Relaxed structures: MgAgCu2

Films of MgAgCu2 with (100) faces were cut to different thicknesses. Each has the bulk's composition, and bare surfaces. Indices refer to the conventional cell of the ordered crystal (I4/mmm). On the tetragonal axes of the simpler crystal in which Mg and Ag aren't told apart, (100) is of the type {110}. The in-plane lattice was held at the bulk's, and all atoms relaxed.

MgAgCu2 (I4/mmm), relaxed in PBEsol:
{"group": "I4/mmm", "cell": {"a": 3.848, "c": 7.681}, "sites": [["Ag", "2b", 0, 0, 0.5], ["Cu", "4d", 0, 0.5, 0.25], ["Mg", "2a", 0, 0, 0]]}

MgAgCu2 (I4/mmm), relaxed in r2SCAN+SOC:
{"group": "I4/mmm", "cell": {"a": 3.868, "c": 7.727}, "sites": [["Ag", "2b", 0, 0, 0.5], ["Cu", "4d", 0, 0.5, 0.25], ["Mg", "2a", 0, 0, 0]]}

The (100) surface of MgAgCu2 (I4/mmm), 3.8 Å film, relaxed in r2SCAN:
8
Lattice="7.7335 0 0 0 3.8672 0 0 0 14.9242" pbc="T T F"
Mg 3.867 1.934 6.283
Ag 0 1.934 6.481
Cu 1.848 0 6.74
Cu 5.886 0 6.74
Cu 2.019 1.934 8.185
Cu 5.715 1.934 8.185
Ag 3.867 0 8.444
Mg 0 0 8.641

The (100) surface of MgAgCu2 (I4/mmm), 3.8 Å film, relaxed in PBEsol:
8
Lattice="7.6811 0 0 0 3.8483 0 0 0 14.9242" pbc="T T F"
Mg 3.841 1.924 6.278
Ag 0 1.924 6.509
Cu 1.82 0 6.734
Cu 5.861 0 6.734
Cu 2.02 1.924 8.19
Cu 5.661 1.924 8.19
Ag 3.841 0 8.415
Mg 0 0 8.647

The (100) surface of MgAgCu2 (I4/mmm), 3.8 Å film, relaxed in r2SCAN+SOC:
8
Lattice="7.7273 0 0 0 3.8677 0 0 0 14.9242" pbc="T T F"
Mg 3.864 1.934 6.281
Ag 0 1.934 6.482
Cu 1.845 0 6.74
Cu 5.882 0 6.74
Cu 2.019 1.934 8.185
Cu 5.709 1.934 8.185
Ag 3.864 0 8.442
Mg 0 0 8.643

The (100) surface of MgAgCu2 (I4/mmm), 5.8 Å film, relaxed in r2SCAN:
12
Lattice="7.7335 0 0 0 3.8672 0 0 0 16.8484" pbc="T T F"
Ag 0 1.934 6.446
Mg 3.867 1.934 6.35
Cu 1.907 0 6.728
Cu 5.827 0 6.728
Mg 0 0 8.424
Ag 3.867 0 8.424
Cu 1.947 1.934 8.424
Cu 5.786 1.934 8.424
Cu 1.907 0 10.121
Cu 5.827 0 10.121
Ag 0 1.934 10.402
Mg 3.867 1.934 10.498

The (100) surface of MgAgCu2 (I4/mmm), 5.8 Å film, relaxed in PBEsol:
12
Lattice="7.6811 0 0 0 3.8483 0 0 0 16.8484" pbc="T T F"
Mg 3.841 1.924 6.356
Ag 0 1.924 6.459
Cu 1.887 0 6.726
Cu 5.795 0 6.726
Mg 0 0 8.424
Ag 3.841 0 8.424
Cu 1.939 1.924 8.424
Cu 5.742 1.924 8.424
Cu 1.887 0 10.122
Cu 5.795 0 10.122
Ag 0 1.924 10.389
Mg 3.841 1.924 10.492

The (100) surface of MgAgCu2 (I4/mmm), 5.8 Å film, relaxed in r2SCAN+SOC:
12
Lattice="7.7273 0 0 0 3.8677 0 0 0 16.8484" pbc="T T F"
Ag 0 1.934 6.446
Mg 3.864 1.934 6.351
Cu 1.904 0 6.726
Cu 5.823 0 6.726
Mg 0 0 8.424
Ag 3.864 0 8.424
Cu 1.946 1.934 8.424
Cu 5.781 1.934 8.424
Cu 1.904 0 10.122
Cu 5.823 0 10.122
Ag 0 1.934 10.402
Mg 3.864 1.934 10.498

The (100) surface of MgAgCu2 (I4/mmm), 7.7 Å film, relaxed in r2SCAN:
16
Lattice="7.7335 0 0 0 3.8672 0 0 0 18.7725" pbc="T T F"
Mg 3.867 1.934 6.331
Ag 0 1.934 6.453
Cu 1.882 0 6.7
Cu 5.852 0 6.7
Ag 3.867 0 8.375
Cu 1.924 1.934 8.41
Cu 5.81 1.934 8.41
Mg 0 0 8.473
Mg 3.867 1.934 10.299
Cu 1.943 0 10.362
Cu 5.791 0 10.362
Ag 0 1.934 10.397
Cu 1.985 1.934 12.072
Cu 5.749 1.934 12.072
Ag 3.867 0 12.32
Mg 0 0 12.442

The (100) surface of MgAgCu2 (I4/mmm), 7.7 Å film, relaxed in PBEsol:
16
Lattice="7.6811 0 0 0 3.8483 0 0 0 18.7725" pbc="T T F"
Mg 3.841 1.924 6.337
Ag 0 1.924 6.468
Cu 1.862 0 6.706
Cu 5.819 0 6.706
Ag 3.841 0 8.376
Cu 1.913 1.924 8.418
Cu 5.769 1.924 8.418
Mg 0 0 8.478
Mg 3.841 1.924 10.295
Cu 1.928 0 10.354
Cu 5.753 0 10.354
Ag 0 1.924 10.396
Cu 1.979 1.924 12.067
Cu 5.703 1.924 12.067
Ag 3.841 0 12.304
Mg 0 0 12.435

The (100) surface of MgAgCu2 (I4/mmm), 7.7 Å film, relaxed in r2SCAN+SOC:
16
Lattice="7.7273 0 0 0 3.8677 0 0 0 18.7725" pbc="T T F"
Mg 3.864 1.934 6.329
Ag 0 1.934 6.453
Cu 1.879 0 6.7
Cu 5.848 0 6.7
Ag 3.864 0 8.375
Cu 1.923 1.934 8.41
Cu 5.805 1.934 8.41
Mg 0 0 8.475
Mg 3.864 1.934 10.298
Cu 1.941 0 10.363
Cu 5.786 0 10.363
Ag 0 1.934 10.398
Cu 1.984 1.934 12.073
Cu 5.743 1.934 12.073
Ag 3.864 0 12.319
Mg 0 0 12.443

The (100) surface of MgAgCu2 (I4/mmm), 9.6 Å film, relaxed in r2SCAN:
20
Lattice="7.7335 0 0 0 3.8672 0 0 0 20.6967" pbc="T T F"
Mg 3.867 1.934 6.334
Ag 0 1.934 6.449
Cu 1.878 0 6.706
Cu 5.856 0 6.706
Ag 3.867 0 8.383
Cu 1.942 1.934 8.392
Cu 5.792 1.934 8.392
Mg 0 0 8.471
Cu 1.953 0 10.348
Cu 5.78 0 10.348
Ag 0 1.934 10.348
Mg 3.867 1.934 10.348
Mg 0 0 12.226
Ag 3.867 0 12.314
Cu 1.942 1.934 12.305
Cu 5.792 1.934 12.305
Cu 1.878 0 13.991
Cu 5.856 0 13.991
Ag 0 1.934 14.248
Mg 3.867 1.934 14.363

The (100) surface of MgAgCu2 (I4/mmm), 9.6 Å film, relaxed in PBEsol:
20
Lattice="7.6811 0 0 0 3.8483 0 0 0 20.6967" pbc="T T F"
Mg 3.841 1.924 6.348
Ag 0 1.924 6.469
Cu 1.857 0 6.715
Cu 5.824 0 6.715
Ag 3.841 0 8.388
Cu 1.932 1.924 8.404
Cu 5.749 1.924 8.404
Mg 0 0 8.479
Cu 1.941 0 10.348
Cu 5.74 0 10.348
Ag 0 1.924 10.348
Mg 3.841 1.924 10.348
Mg 0 0 12.218
Ag 3.841 0 12.308
Cu 1.932 1.924 12.292
Cu 5.749 1.924 12.292
Cu 1.857 0 13.982
Cu 5.824 0 13.982
Ag 0 1.924 14.228
Mg 3.841 1.924 14.349

The (100) surface of MgAgCu2 (I4/mmm), 9.6 Å film, relaxed in r2SCAN+SOC:
20
Lattice="7.7273 0 0 0 3.8677 0 0 0 20.6967" pbc="T T F"
Mg 3.864 1.934 6.332
Ag 0 1.934 6.448
Cu 1.876 0 6.704
Cu 5.852 0 6.704
Ag 3.864 0 8.382
Cu 1.94 1.934 8.391
Cu 5.787 1.934 8.391
Mg 0 0 8.47
Cu 1.952 0 10.348
Cu 5.775 0 10.348
Ag 0 1.934 10.348
Mg 3.864 1.934 10.348
Mg 0 0 12.227
Ag 3.864 0 12.315
Cu 1.94 1.934 12.306
Cu 5.787 1.934 12.306
Cu 1.876 0 13.993
Cu 5.852 0 13.993
Ag 0 1.934 14.249
Mg 3.864 1.934 14.365
